Computed properties of PdIn4 (I41/a)

This crystal was modelled from AuSn4 (Aea2) by relaxing it anew from a structure of space group I41/a, then replacing Sn by In, then replacing Au by Pd.

GPAW relaxed the cell in PBEsol, with GPAW's PBE PAW data sets, plane waves to 600 eV, Gaussian smearing of 0.1 eV. A copy was also relaxed with the machine-learned potential PET-OMat-S.

Computing times, on virtual CPUs of a shared Intel Xeon server
Method | k-points | One run
PBEsol (GPAW) | 7×7×7 | 3.8 min on 8 CPUs
PET-OMat-S | n/a | under 1 s on 1 CPU
One run is the wall time to compute the 10-atom cell from scratch, at fixed geometry with those k-points, plus any analysis of its bands, orbitals and charges, which differs between methods.

The density of states is a broadened average over interpolated bands, and can be 20% or more from the value at the Fermi level itself.

The crystal is tetragonal (I41/a). Its primitive cell in fractional coordinates:
a, b, c = 7.497, 7.497, 7.497 Å; α, β, γ = 132.26°, 132.26°, 69.82°
In 0.0997 0.012 0.4365
In 0.6503 0.238 0.0635
In 0.762 0.8256 0.4123
In 0.988 0.4244 0.0877
In 0.5756 0.6632 0.5635
In 0.1744 0.5868 0.9365
In 0.4132 0.3497 0.5877
In 0.3368 0.9003 0.9123
Pd 0.75 0.25 0.5
Pd 0 0 0

Method | Formation energy (eV/atom) | Volume per atom (Å³) | Bulk modulus (GPa) | Density of states at E_F (states/eV per atom)
PBEsol | −0.228 | 22.64 | n/a | 0.39
PET-OMat-S | −0.224 | 24.86 | 45 | n/a

It has no band gap in PBEsol.

At 0 K, PET-OMat-S finds no imaginary vibration in a supercell of 80 atoms.